Relaxed structures: GeSiO4

In GeSiO4, one Si atom in 8 was replaced by B, Al or Ga. All runs used one cell of 48 atoms, in which the atoms and the lattice relaxed.

B substituting for Si in GeSiO4 (Cmmm), 1 in 8, relaxed in r2SCAN:
48
Lattice="-6.0688 0.0088 -5.5369 6.0688 -0.0088 -5.5369 0.0089 -6.1385 5.5369" pbc="T T T"
O -0.032 -1.936 -8.325
O 1.241 -0.027 -6.965
Si -0.012 -3.049 -6.934
O -1.223 -0.002 -6.939
O -0.007 -4.185 -5.561
O 3.013 -1.137 -5.575
Ge 0.003 -6.127 -5.512
O 0.003 -1.908 -5.54
O -2.95 -1.133 -5.422
O -1.295 -6.128 -4.163
O 1.149 -6.115 -4.163
O -4.282 -3.075 -4.163
O -1.8 -3.075 -4.163
Si 0.022 -3.071 -4.163
O 1.799 -3.056 -4.163
O 4.253 -3.07 -4.163
B -2.49 -0.678 -4.163
O -1.247 -0.04 -4.163
Si 3.02 -0.029 -4.163
O -2.95 -1.133 -2.905
Ge 0.003 -6.127 -2.815
O -3.054 -4.991 -2.799
O -0.007 -4.185 -2.766
Ge -3.05 -3.112 -2.782
Ge 3.025 -3.093 -2.765
O 0.003 -1.908 -2.786
O 3.013 -1.137 -2.752
O 3.05 -4.892 -2.614
Si -3.022 -6.059 -1.357
Si 3.047 -6.068 -1.433
O -4.287 -2.984 -1.429
O -1.801 -3.004 -1.424
Si -0.012 -3.049 -1.393
O 1.782 -2.993 -1.361
O 4.268 -3.013 -1.366
O -1.223 -0.002 -1.387
O 1.241 -0.027 -1.362
O -3.019 -4.883 -0.175
Ge 0.035 -6.133 -0.043
O 3.015 -5 0.009
O -0.014 -4.222 -0.014
Ge -3.044 -3.084 -0.025
Ge 3.018 -3.121 -0.007
O -0.032 -1.936 -0.001
O 1.217 -6.132 1.374
Si -0.026 -3.069 1.374
Ge 0.035 -6.133 2.79
O -0.014 -4.222 2.761

B substituting for Si in GeSiO4 (Cmmm), 1 in 8, relaxed in PBE:
48
Lattice="-6.1572 0.0094 -5.5956 6.1572 -0.0094 -5.5956 0.0095 -6.233 5.5956" pbc="T T T"
O -0.033 -1.98 -8.413
Si -0.012 -3.097 -7.007
O -1.238 -0.001 -7.014
O 1.258 -0.028 -7.042
Ge -0.002 -6.222 -5.569
O -0.006 -4.237 -5.619
O 0.005 -1.946 -5.6
O 3.056 -1.141 -5.636
O -2.989 -1.138 -5.472
O -1.32 -6.223 -4.207
O 1.154 -6.211 -4.207
O -4.344 -3.122 -4.207
O -1.826 -3.118 -4.207
Si 0.026 -3.116 -4.207
O 1.829 -3.102 -4.207
O 4.312 -3.12 -4.207
B -2.512 -0.698 -4.207
O -1.264 -0.047 -4.207
Si 3.065 -0.03 -4.207
O -2.989 -1.138 -2.942
Ge -0.002 -6.222 -2.846
O -3.1 -5.073 -2.831
O -0.006 -4.237 -2.796
Ge -3.095 -3.16 -2.813
Ge 3.07 -3.153 -2.791
O 0.005 -1.946 -2.815
O 3.056 -1.141 -2.778
O 3.094 -4.974 -2.638
Si 3.091 -6.154 -1.444
Si -3.067 -6.144 -1.375
Si -0.012 -3.097 -1.408
O 4.329 -3.056 -1.38
O -4.348 -3.027 -1.444
O -1.828 -3.046 -1.44
O 1.809 -3.037 -1.375
O -1.238 -0.001 -1.401
O 1.258 -0.028 -1.373
O -3.063 -4.965 -0.181
Ge 0.04 -6.23 -0.045
O 3.057 -5.082 0.012
O -0.014 -4.28 -0.014
Ge 3.062 -3.169 -0.006
Ge -3.087 -3.143 -0.028
O -0.033 -1.98 -0.001
O 1.232 -6.227 1.388
Si -0.028 -3.119 1.388
Ge 0.04 -6.23 2.822
O -0.014 -4.28 2.79

Al substituting for Si in GeSiO4 (Cmmm), 1 in 8, relaxed in r2SCAN:
{"group": "Fmmm", "cell": {"a": 11.125, "b": 12.149, "c": 12.228}, "sites": [["Al", "4b", 0, 0, 0.5], ["Ge", "16n", 0.1257, 0, 0.2517], ["Ge", "16o", 0.1245, 0.2491, 0], ["O", "8h", 0, 0.1461, 0], ["O", "8h", 0, 0.1538, 0.5], ["O", "16k", 0.25, 0.1026, 0.25], ["O", "16m", 0, 0.1015, 0.2513], ["O", "16n", 0.1244, 0, 0.0935], ["O", "16n", 0.1325, 0, 0.4044], ["O", "16o", 0.2496, 0.1492, 0], ["O", "32p", 0.1249, 0.2492, 0.1572], ["Si", "4a", 0, 0, 0], ["Si", "8c", 0, 0.25, 0.25], ["Si", "8f", 0.25, 0.25, 0.25], ["Si", "8g", 0.2496, 0, 0]]}

Al substituting for Si in GeSiO4 (Cmmm), 1 in 8, relaxed in PBE:
{"group": "Fmmm", "cell": {"a": 11.241, "b": 12.317, "c": 12.41}, "sites": [["Al", "4b", 0, 0, 0.5], ["Ge", "16n", 0.1258, 0, 0.2523], ["Ge", "16o", 0.1245, 0.249, 0], ["O", "8h", 0, 0.1462, 0], ["O", "8h", 0, 0.154, 0.5], ["O", "16k", 0.25, 0.1025, 0.25], ["O", "16m", 0, 0.1013, 0.2516], ["O", "16n", 0.1243, 0, 0.0928], ["O", "16n", 0.1326, 0, 0.4053], ["O", "16o", 0.2496, 0.1493, 0], ["O", "32p", 0.1249, 0.2491, 0.1579], ["Si", "4a", 0, 0, 0], ["Si", "8c", 0, 0.25, 0.25], ["Si", "8f", 0.25, 0.25, 0.25], ["Si", "8g", 0.2493, 0, 0]]}

Ga substituting for Si in GeSiO4 (Cmmm), 1 in 8, relaxed in r2SCAN:
{"group": "Fmmm", "cell": {"a": 11.16, "b": 12.185, "c": 12.248}, "sites": [["Ga", "4b", 0, 0, 0.5], ["Ge", "16n", 0.126, 0, 0.2511], ["Ge", "16o", 0.1249, 0.2478, 0], ["O", "8h", 0, 0.1451, 0], ["O", "8h", 0, 0.1574, 0.5], ["O", "16k", 0.25, 0.1028, 0.25], ["O", "16m", 0, 0.1011, 0.2522], ["O", "16n", 0.1238, 0, 0.0934], ["O", "16n", 0.1369, 0, 0.403], ["O", "16o", 0.2497, 0.1494, 0], ["O", "32p", 0.125, 0.2487, 0.1573], ["Si", "4a", 0, 0, 0], ["Si", "8c", 0, 0.25, 0.25], ["Si", "8f", 0.25, 0.25, 0.25], ["Si", "8g", 0.2481, 0, 0]]}

Ga substituting for Si in GeSiO4 (Cmmm), 1 in 8, relaxed in PBE:
{"group": "Fmmm", "cell": {"a": 11.277, "b": 12.359, "c": 12.433}, "sites": [["Ga", "4b", 0, 0, 0.5], ["Ge", "16n", 0.126, 0, 0.2515], ["Ge", "16o", 0.1249, 0.2475, 0], ["O", "8h", 0, 0.1449, 0], ["O", "8h", 0, 0.158, 0.5], ["O", "16k", 0.25, 0.1027, 0.25], ["O", "16m", 0, 0.1009, 0.2525], ["O", "16n", 0.1238, 0, 0.0927], ["O", "16n", 0.1373, 0, 0.4037], ["O", "16o", 0.2498, 0.1496, 0], ["O", "32p", 0.1249, 0.2486, 0.1581], ["Si", "4a", 0, 0, 0], ["Si", "8c", 0, 0.25, 0.25], ["Si", "8f", 0.25, 0.25, 0.25], ["Si", "8g", 0.2477, 0, 0]]}
